Relaxed structures: Zr2AlAsTe2

In Zr2AlAsTe2, one Al atom in 4 was replaced by Ga or Pb. All runs used one cell of 24 atoms, in which the atoms and the lattice relaxed.

Zr2AlAsTe2 (P-4m2), relaxed in PBE (GPAW) (doubtful):
{"group": "P-4m2", "cell": {"a": 3.791, "c": 9.466}, "sites": [["Al", "1c", 0.5, 0.5, 0.5], ["As", "1d", 0, 0, 0.5], ["Te", "2g", 0, 0.5, 0.8612], ["Zr", "2g", 0, 0.5, 0.268]]}

Zr2AlAsTe2 (P-4m2), relaxed in rSCAN (VASP):
{"group": "P-4m2", "cell": {"a": 3.762, "c": 9.924}, "sites": [["Al", "1c", 0.5, 0.5, 0.5], ["As", "1d", 0, 0, 0.5], ["Te", "2g", 0, 0.5, 0.8497], ["Zr", "2g", 0, 0.5, 0.2786]]}

Ga substituting for Al in Zr2AlAsTe2 (P-4m2), 1 in 4, relaxed in PBE (GPAW):
{"group": "I-4m2", "cell": {"a": 7.593, "c": 18.846}, "sites": [["Al", "2d", 0, 0.5, 0.75], ["Al", "4e", 0, 0, 0.2495], ["As", "8h", 0.2473, 0.2527, 0.75], ["Ga", "2c", 0, 0.5, 0.25], ["Te", "8i", 0, 0.2489, 0.5693], ["Te", "8i", 0, 0.2503, 0.0689], ["Zr", "8i", 0, 0.2504, 0.8667], ["Zr", "8i", 0, 0.2507, 0.3655]]}

Ga substituting for Al in Zr2AlAsTe2 (P-4m2), 1 in 4, relaxed in rSCAN (VASP):
{"group": "I-4m2", "cell": {"a": 7.53, "c": 19.845}, "sites": [["Al", "2d", 0, 0.5, 0.75], ["Al", "4e", 0, 0, 0.2495], ["As", "8h", 0.2474, 0.2526, 0.75], ["Ga", "2c", 0, 0.5, 0.25], ["Te", "8i", 0, 0.2488, 0.5756], ["Te", "8i", 0, 0.2502, 0.0754], ["Zr", "8i", 0, 0.2505, 0.8608], ["Zr", "8i", 0, 0.2509, 0.3595]]}

Pb substituting for Al in Zr2AlAsTe2 (P-4m2), 1 in 4, relaxed in PBE (GPAW) (doubtful):
{"group": "I-4m2", "cell": {"a": 7.843, "c": 17.485}, "sites": [["Al", "2d", 0, 0.5, 0.75], ["Al", "4e", 0, 0, 0.2495], ["As", "8h", 0.2377, 0.2623, 0.75], ["Pb", "2c", 0, 0.5, 0.25], ["Te", "8i", 0, 0.2501, 0.0617], ["Te", "8i", 0, 0.2517, 0.5596], ["Zr", "8i", 0, 0.242, 0.3765], ["Zr", "8i", 0, 0.2504, 0.8749]]}

Pb substituting for Al in Zr2AlAsTe2 (P-4m2), 1 in 4, relaxed in rSCAN (VASP):
{"group": "I-4m2", "cell": {"a": 7.825, "c": 17.599}, "sites": [["Al", "2d", 0, 0.5, 0.75], ["Al", "4e", 0, 0, 0.2497], ["As", "8h", 0.2373, 0.2627, 0.75], ["Pb", "2c", 0, 0.5, 0.25], ["Te", "8i", 0, 0.25, 0.0634], ["Te", "8i", 0, 0.2518, 0.5609], ["Zr", "8i", 0, 0.2421, 0.3756], ["Zr", "8i", 0, 0.2503, 0.8736]]}
